CoMoAs2 (P63/mmc)

CoMoAs2 was built from CoWP2 (P63/mmc) by replacing P by As, then replacing W by Mo.

Method
Structure relaxed by r2SCAN in our DFT code. Also run on that structure: RPA@r2SCAN (VASP). Relaxed separately: the hybrid HSE06 (our DFT code) and PBEsol (our DFT code).

Computing times, on virtual CPUs of a shared AMD EPYC server
Method | k-points | One run
r2SCAN (our DFT code) | 13×13×4 | 57 s on 1 CPU
PBEsol (our DFT code) | 13×13×4 | 35 s on 1 CPU
r2SCAN-L (VASP) | 13×13×4 | not given
HSE06 (our DFT code) | 11×11×3 | 25 s on 8 CPUs
RPA@r2SCAN (VASP) | n/a | not given
PBEsol+DMFT (w2dynamics) | 16×16×4 | not given
One run is the wall time to compute the 8-atom cell from scratch, at fixed geometry with those k-points, plus any analysis of its bands, orbitals and charges, which differs between methods. The RPA's time for a cell covers about twenty starts of its program, on the primitive cell and several k-meshes, which count as one run. DMFT's k-points and times are for primitive cells, which can have fewer atoms, and one run covers its bands and all the iterations of its loop.

The properties listed below are for a state with no moment on Co. The RPA's numerical error is about 5 meV per atom in a crystal with a clear gap and 15 in one without, or at times three times that, so it doesn't resolve smaller differences. Its formation energies count from magnetic elements whose own energies can be 0.1 to 0.2 eV per atom off. HSE06 tends to make a metal's bands too wide and its moments too large, so a GGA is often nearer to measurement. The density of states is a broadened average over interpolated bands, and can be 20% or more from the value at the Fermi level itself.

Structure
data_CoMoAs2
_symmetry_space_group_name_H-M 'P63/mmc'
_symmetry_Int_Tables_number 194
_cell_length_a 3.443
_cell_length_b 3.443
_cell_length_c 11.546
_cell_angle_alpha 90
_cell_angle_beta 90
_cell_angle_gamma 120
loop_
_atom_site_label
_atom_site_fract_x
_atom_site_fract_y
_atom_site_fract_z
As1 0.3333 0.6667 0.1095
Co1 0 0 0
Mo1 0 0 0.25

Properties
Property | r2SCAN | HSE06 | PBEsol | RPA@r2SCAN
Formation energy (eV/atom) | −0.269 | −0.243 | −0.340 | −0.268
Volume per atom (Å³) | 14.82 | 14.50 | 14.52 | n/a
Bulk modulus (GPa) | 185 | 195 | 194 | n/a
Density of states at E_F (states/eV per atom) | 0.49 | 0.36 | 0.50 | n/a
Shear modulus (GPa) | 104 | 108 | 103 | n/a
Debye temperature from elasticity (K) | 471 | 477 | 467 | n/a
Highest phonon at Γ (cm⁻¹) | n/a | 295 | 283 | n/a

It has no band gap in r2SCAN, and the states at the Fermi level are mainly Co d, Mo d and As p. It has none in HSE06 either. Dynamical mean-field theory (PBEsol+DMFT in w2dynamics; U = 7.3 eV and J = 0.88 eV on Co d; U = 3.2 eV and J = 0.53 eV on Mo d; a static U of 2 eV on As p) describes the paramagnet at 600 K. Such results depend on U and J, and some true Mott insulators stay metals. The paramagnet is a Fermi liquid. It has a mass enhancement of 1.2 and no large unscreened d moment.

Stability
At 0 K, PBEsol finds no imaginary vibration at the zone centre.